Relaxed structures: Ba3O2Se

In Ba3O2Se, every Ba atom was replaced by Ca, Sr or Pb. Each began in the structure of Ba3O2Se, and the atoms and the lattice relaxed within its symmetry.

Ba3O2Se (I4/mmm), unstable to distortion according to a learned potential, relaxed in PBEsol (GPAW):
{"group": "I4/mmm", "cell": {"a": 4.287, "c": 17.566}, "sites": [["Ba", "2a", 0, 0, 0], ["Ba", "4e", 0, 0, 0.3196], ["O", "4e", 0, 0, 0.1753], ["Se", "2b", 0, 0, 0.5]]}

Sr3O2Se (I4/mmm), held on the lattice of Ba3O2Se, relaxed in PBEsol (GPAW):
{"group": "I4/mmm", "cell": {"a": 4.287, "c": 17.566}, "sites": [["O", "4e", 0, 0, 0.1817], ["Se", "2b", 0, 0, 0.5], ["Sr", "2a", 0, 0, 0], ["Sr", "4e", 0, 0, 0.3161]]}
